Relaxed structures: Rh5B4

Hydrostatic pressure was applied to Rh5B4. The atoms and the lattice relaxed at each pressure.

Rh5B4 (P63/mmc), at 5 GPa, relaxed in r2SCAN (VASP):
{"group": "P6_3/mmc", "cell": {"a": 3.307, "c": 20.128}, "sites": [["B", "4f", "1/3", "2/3", 0.586], ["B", "4f", "1/3", "2/3", 0.6963], ["Rh", "2c", "1/3", "2/3", 0.25], ["Rh", "4e", 0, 0, 0.1474], ["Rh", "4f", "1/3", "2/3", 0.0471]]}

Rh5B4 (P63/mmc), at 5 GPa, relaxed in PBEsol (VASP):
{"group": "P6_3/mmc", "cell": {"a": 3.301, "c": 19.881}, "sites": [["B", "4f", "1/3", "2/3", 0.5862], ["B", "4f", "1/3", "2/3", 0.6964], ["Rh", "2c", "1/3", "2/3", 0.25], ["Rh", "4e", 0, 0, 0.1472], ["Rh", "4f", "1/3", "2/3", 0.0468]]}

Rh5B4 (P63/mmc), at 10 GPa, relaxed in r2SCAN (VASP):
{"group": "P6_3/mmc", "cell": {"a": 3.294, "c": 19.954}, "sites": [["B", "4f", "1/3", "2/3", 0.5861], ["B", "4f", "1/3", "2/3", 0.6963], ["Rh", "2c", "1/3", "2/3", 0.25], ["Rh", "4e", 0, 0, 0.1473], ["Rh", "4f", "1/3", "2/3", 0.0469]]}

Rh5B4 (P63/mmc), at 10 GPa, relaxed in PBEsol (VASP):
{"group": "P6_3/mmc", "cell": {"a": 3.288, "c": 19.719}, "sites": [["B", "4f", "1/3", "2/3", 0.5862], ["B", "4f", "1/3", "2/3", 0.6964], ["Rh", "2c", "1/3", "2/3", 0.25], ["Rh", "4e", 0, 0, 0.147], ["Rh", "4f", "1/3", "2/3", 0.0466]]}

Rh5B4 (P63/mmc), at 15 GPa, relaxed in r2SCAN (VASP):
{"group": "P6_3/mmc", "cell": {"a": 3.282, "c": 19.796}, "sites": [["B", "4f", "1/3", "2/3", 0.5862], ["B", "4f", "1/3", "2/3", 0.6963], ["Rh", "2c", "1/3", "2/3", 0.25], ["Rh", "4e", 0, 0, 0.1472], ["Rh", "4f", "1/3", "2/3", 0.0467]]}

Rh5B4 (P63/mmc), at 15 GPa, relaxed in PBEsol (VASP):
{"group": "P6_3/mmc", "cell": {"a": 3.276, "c": 19.574}, "sites": [["B", "4f", "1/3", "2/3", 0.5863], ["B", "4f", "1/3", "2/3", 0.6964], ["Rh", "2c", "1/3", "2/3", 0.25], ["Rh", "4e", 0, 0, 0.147], ["Rh", "4f", "1/3", "2/3", 0.0465]]}

Rh5B4 (P63/mmc), at 20 GPa, relaxed in r2SCAN (VASP):
{"group": "P6_3/mmc", "cell": {"a": 3.271, "c": 19.653}, "sites": [["B", "4f", "1/3", "2/3", 0.5863], ["B", "4f", "1/3", "2/3", 0.6963], ["Rh", "2c", "1/3", "2/3", 0.25], ["Rh", "4e", 0, 0, 0.1471], ["Rh", "4f", "1/3", "2/3", 0.0466]]}

Rh5B4 (P63/mmc), at 20 GPa, relaxed in PBEsol (VASP):
{"group": "P6_3/mmc", "cell": {"a": 3.264, "c": 19.441}, "sites": [["B", "4f", "1/3", "2/3", 0.5863], ["B", "4f", "1/3", "2/3", 0.6963], ["Rh", "2c", "1/3", "2/3", 0.25], ["Rh", "4e", 0, 0, 0.1469], ["Rh", "4f", "1/3", "2/3", 0.0464]]}
